Relaxed structures: In7As4Sb3

In In7As4Sb3, every In atom was replaced by Al or Ga. Each began in the structure of In7As4Sb3, and the atoms and the lattice relaxed within its symmetry.

In7As4Sb3 (R3), relaxed in PBEsol (our DFT code):
{"group": "R3", "cell": {"a": 11.729, "c": 10.861}, "sites": [["As", "3a", 0, 0, 0.5608], ["As", "9b", 0.0465, 0.81, 0.2417], ["In", "3a", 0, 0, 0.3163], ["In", "9b", 0.0499, 0.8025, 0.9983], ["In", "9b", 0.1559, 0.4329, 0.313], ["Sb", "9b", 0.1426, 0.4267, 0.5713]]}

In7As4Sb3 (R3), relaxed in HSE06 (VASP):
{"group": "R3", "cell": {"a": 11.761, "c": 10.887}, "sites": [["As", "3a", 0, 0, 0.5613], ["As", "9b", 0.0465, 0.81, 0.2416], ["In", "3a", 0, 0, 0.3168], ["In", "9b", 0.0497, 0.8026, 0.9979], ["In", "9b", 0.1556, 0.4326, 0.3132], ["Sb", "9b", 0.1426, 0.4266, 0.5713]]}

In7As4Sb3 (R3), relaxed in PBEsol0 (VASP):
{"group": "R3", "cell": {"a": 11.619, "c": 10.765}, "sites": [["As", "3a", 0, 0, 0.5607], ["As", "9b", 0.0464, 0.81, 0.2416], ["In", "3a", 0, 0, 0.3164], ["In", "9b", 0.05, 0.8027, 0.9982], ["In", "9b", 0.156, 0.4328, 0.3132], ["Sb", "9b", 0.1426, 0.4265, 0.5713]]}

In7As4Sb3 (R3), relaxed in LDA (SIESTA):
{"group": "R3", "cell": {"a": 11.668, "c": 10.805}, "sites": [["As", "3a", 0, 0, 0.5611], ["As", "9b", 0.0465, 0.81, 0.2416], ["In", "3a", 0, 0, 0.3164], ["In", "9b", 0.0499, 0.8029, 0.9979], ["In", "9b", 0.1555, 0.4327, 0.3134], ["Sb", "9b", 0.1427, 0.4267, 0.5713]]}

Al7As4Sb3 (R3), relaxed in PBEsol (our DFT code):
{"group": "R3", "cell": {"a": 10.992, "c": 10.181}, "sites": [["Al", "3a", 0, 0, 0.3163], ["Al", "9b", 0.0504, 0.8013, 0.9997], ["Al", "9b", 0.1577, 0.4331, 0.3116], ["As", "3a", 0, 0, 0.5593], ["As", "9b", 0.0462, 0.8104, 0.2422], ["Sb", "9b", 0.1428, 0.4264, 0.5712]]}

Al7As4Sb3 (R3), relaxed in PBEsol0 (VASP):
{"group": "R3", "cell": {"a": 10.922, "c": 10.12}, "sites": [["Al", "3a", 0, 0, 0.3163], ["Al", "9b", 0.0504, 0.8013, 0.9998], ["Al", "9b", 0.1578, 0.4331, 0.3116], ["As", "3a", 0, 0, 0.5592], ["As", "9b", 0.0463, 0.8104, 0.2422], ["Sb", "9b", 0.1428, 0.4264, 0.5712]]}

Al7As4Sb3 (R3), relaxed in LDA (SIESTA):
{"group": "R3", "cell": {"a": 10.955, "c": 10.147}, "sites": [["Al", "3a", 0, 0, 0.3164], ["Al", "9b", 0.0504, 0.8016, 0.9995], ["Al", "9b", 0.1574, 0.433, 0.3118], ["As", "3a", 0, 0, 0.5595], ["As", "9b", 0.0463, 0.8104, 0.2422], ["Sb", "9b", 0.1428, 0.4264, 0.5712]]}

Ga7As4Sb3 (R3), relaxed in r2SCAN (our DFT code):
{"group": "R3", "cell": {"a": 10.971, "c": 10.158}, "sites": [["As", "3a", 0, 0, 0.5606], ["As", "9b", 0.0467, 0.8097, 0.2417], ["Ga", "3a", 0, 0, 0.3166], ["Ga", "9b", 0.0501, 0.8019, 0.9989], ["Ga", "9b", 0.1568, 0.433, 0.3123], ["Sb", "9b", 0.1427, 0.4263, 0.5714]]}

Ga7As4Sb3 (R3), relaxed in PBEsol (our DFT code):
{"group": "R3", "cell": {"a": 10.944, "c": 10.133}, "sites": [["As", "3a", 0, 0, 0.5603], ["As", "9b", 0.0466, 0.8098, 0.2419], ["Ga", "3a", 0, 0, 0.3163], ["Ga", "9b", 0.0501, 0.8019, 0.999], ["Ga", "9b", 0.1568, 0.4331, 0.3122], ["Sb", "9b", 0.1427, 0.4264, 0.5713]]}

Ga7As4Sb3 (R3), relaxed in HSE06 (VASP):
{"group": "R3", "cell": {"a": 10.981, "c": 10.168}, "sites": [["As", "3a", 0, 0, 0.5607], ["As", "9b", 0.0466, 0.8098, 0.2417], ["Ga", "3a", 0, 0, 0.3168], ["Ga", "9b", 0.0501, 0.802, 0.9987], ["Ga", "9b", 0.1566, 0.4329, 0.3124], ["Sb", "9b", 0.1427, 0.4264, 0.5713]]}

Ga7As4Sb3 (R3), relaxed in PBEsol0 (VASP):
{"group": "R3", "cell": {"a": 10.854, "c": 10.055}, "sites": [["As", "3a", 0, 0, 0.5602], ["As", "9b", 0.0466, 0.8098, 0.2418], ["Ga", "3a", 0, 0, 0.3164], ["Ga", "9b", 0.0502, 0.8019, 0.999], ["Ga", "9b", 0.1569, 0.4331, 0.3123], ["Sb", "9b", 0.1427, 0.4264, 0.5713]]}

Ga7As4Sb3 (R3), relaxed in LDA (SIESTA):
{"group": "R3", "cell": {"a": 10.907, "c": 10.098}, "sites": [["As", "3a", 0, 0, 0.5606], ["As", "9b", 0.0466, 0.8098, 0.2418], ["Ga", "3a", 0, 0, 0.3165], ["Ga", "9b", 0.0501, 0.8022, 0.9987], ["Ga", "9b", 0.1564, 0.433, 0.3125], ["Sb", "9b", 0.1427, 0.4265, 0.5713]]}

Ga7As4Sb3 (R3), held on the lattice of In7As4Sb3, relaxed in r2SCAN (our DFT code):
{"group": "R3", "cell": {"a": 11.783, "c": 10.913}, "sites": [["As", "3a", 0, 0, 0.5638], ["As", "9b", 0.0475, 0.8083, 0.2405], ["Ga", "3a", 0, 0, 0.3201], ["Ga", "9b", 0.0488, 0.801, 0.9972], ["Ga", "9b", 0.1549, 0.4316, 0.3129], ["Sb", "9b", 0.1421, 0.4258, 0.5715]]}

Ga7As4Sb3 (R3), held on the lattice of In7As4Sb3, relaxed in PBEsol (our DFT code):
{"group": "R3", "cell": {"a": 11.729, "c": 10.861}, "sites": [["As", "3a", 0, 0, 0.5638], ["As", "9b", 0.0475, 0.8085, 0.2405], ["Ga", "3a", 0, 0, 0.3198], ["Ga", "9b", 0.0489, 0.8011, 0.9973], ["Ga", "9b", 0.1551, 0.4317, 0.3129], ["Sb", "9b", 0.1421, 0.4259, 0.5715]]}

Ga7As4Sb3 (R3), held on the lattice of In7As4Sb3, relaxed in HSE06 (VASP):
{"group": "R3", "cell": {"a": 11.763, "c": 10.884}, "sites": [["As", "3a", 0, 0, 0.5644], ["As", "9b", 0.0474, 0.8085, 0.2408], ["Ga", "3a", 0, 0, 0.3198], ["Ga", "9b", 0.0489, 0.8013, 0.9967], ["Ga", "9b", 0.1549, 0.4315, 0.3126], ["Sb", "9b", 0.1419, 0.4257, 0.5718]]}

Ga7As4Sb3 (R3), held on the lattice of In7As4Sb3, relaxed in LDA (SIESTA):
{"group": "R3", "cell": {"a": 11.669, "c": 10.805}, "sites": [["As", "3a", 0, 0, 0.5639], ["As", "9b", 0.0474, 0.8087, 0.2405], ["Ga", "3a", 0, 0, 0.3196], ["Ga", "9b", 0.0491, 0.8016, 0.997], ["Ga", "9b", 0.1547, 0.4317, 0.3132], ["Sb", "9b", 0.1422, 0.426, 0.5715]]}
